Relaxed structures: NiPt

In NiPt, one Pt atom in 16 was replaced by As or Mo. All runs used one cell of 32 atoms, in which the atoms and the lattice relaxed.

As substituting for Pt in NiPt (P4/mmm), 1 in 16, spin-polarized, relaxed in r2SCAN:
{"group": "I4/mmm", "cell": {"a": 7.632, "c": 14.443}, "sites": [["As", "2a", 0, 0, 0], ["Ni", "16n", 0, 0.2485, 0.1251], ["Ni", "16n", 0, 0.2503, 0.3747], ["Pt", "2b", 0, 0, 0.5], ["Pt", "4c", 0, 0.5, 0], ["Pt", "4d", 0, 0.5, 0.25], ["Pt", "4e", 0, 0, 0.2503], ["Pt", "8f", 0.25, 0.25, 0.25], ["Pt", "8h", 0.2486, 0.2486, 0]]}

As substituting for Pt in NiPt (P4/mmm), 1 in 16, spin-polarized, relaxed in PBEsol:
{"group": "I4/mmm", "cell": {"a": 7.571, "c": 14.293}, "sites": [["As", "2a", 0, 0, 0], ["Ni", "16n", 0, 0.2467, 0.1248], ["Ni", "16n", 0, 0.2506, 0.3749], ["Pt", "2b", 0, 0, 0.5], ["Pt", "4c", 0, 0.5, 0], ["Pt", "4d", 0, 0.5, 0.25], ["Pt", "4e", 0, 0, 0.2511], ["Pt", "8f", 0.25, 0.25, 0.25], ["Pt", "8h", 0.2485, 0.2485, 0]]}

Mo substituting for Pt in NiPt (P4/mmm), 1 in 16, spin-polarized, relaxed in r2SCAN:
{"group": "I4/mmm", "cell": {"a": 7.648, "c": 14.292}, "sites": [["Mo", "2a", 0, 0, 0], ["Ni", "16n", 0, 0.2459, 0.1246], ["Ni", "16n", 0, 0.2498, 0.3756], ["Pt", "2b", 0, 0, 0.5], ["Pt", "4c", 0, 0.5, 0], ["Pt", "4d", 0, 0.5, 0.25], ["Pt", "4e", 0, 0, 0.2506], ["Pt", "8f", 0.25, 0.25, 0.25], ["Pt", "8h", 0.246, 0.246, 0]]}

Mo substituting for Pt in NiPt (P4/mmm), 1 in 16, spin-polarized, relaxed in PBEsol:
{"group": "I4/mmm", "cell": {"a": 7.584, "c": 14.21}, "sites": [["Mo", "2a", 0, 0, 0], ["Ni", "16n", 0, 0.2444, 0.1246], ["Ni", "16n", 0, 0.2502, 0.3762], ["Pt", "2b", 0, 0, 0.5], ["Pt", "4c", 0, 0.5, 0], ["Pt", "4d", 0, 0.5, 0.25], ["Pt", "4e", 0, 0, 0.2521], ["Pt", "8f", 0.25, 0.25, 0.25], ["Pt", "8h", 0.246, 0.246, 0]]}
